Computed properties of BaSrFe4Se6 (Amm2)

The starting structure is that of BaFe2Se3 (Cmcm), with half of the Ba replaced by Sr in one ordered arrangement.

PBE: plane-wave DFT (VASP), gave the structure
r2SCAN: meta-GGA DFT (GPAW), at the PBE geometry
HSE06: hybrid DFT (VASP), at the PBE geometry
PBEsol: plane-wave DFT (Quantum ESPRESSO), relaxed for itself

Computing times, on virtual CPUs of a shared server
Method | k-points | One run
PBE (VASP) | 6×4×4 | not given
PBEsol (Quantum ESPRESSO) | 6×4×4 | 2.8 min on 16 CPUs
r2SCAN (GPAW) | 6×4×4 | not given
HSE06 (VASP) | 3×3×3 | not given
One run is the wall time to compute the 12-atom cell from scratch, at fixed geometry with those k-points, plus any analysis of its bands, orbitals and charges, which differs between methods.

The density of states is a broadened average over interpolated bands, and can be 20% or more from the value at the Fermi level itself. The spins were started parallel.

Method | Formation energy (eV/atom) | Spin moment per atom (μB) | Volume per atom (Å³) | Density of states within 0.4 eV of E_F (states/eV per atom)
PBE | −0.767 | 1.14 | 24.57 | 0.62
r2SCAN | n/a | 1.21 | n/a | 0.38
HSE06 | n/a | 1.33 | n/a | n/a
PBEsol | −0.752 | 0.92 | 22.19 | 0.80

It has no band gap in PBE, and the states at the Fermi level are mainly Fe d and Se p.

In PBE an antiparallel order lies 143 meV per Fe atom lower.

The crystal is orthorhombic (Amm2). Its primitive cell in POSCAR format:
BaSrFe4Se6
1.0
5.3475 0 0
0 4.5425 6.068
0 -4.5425 6.068
Fe Se Sr Ba
4 6 1 1
Direct
0.7518 0.1413 0.86
0.2482 0.1413 0.86
0.7518 0.86 0.1413
0.2482 0.86 0.1413
0 0.8668 0.8668
0.5 0.1332 0.1332
0 0.4172 0.816
0.5 0.1524 0.591
0.5 0.591 0.1524
0 0.816 0.4172
0.5 0.7054 0.7054
0 0.3153 0.3153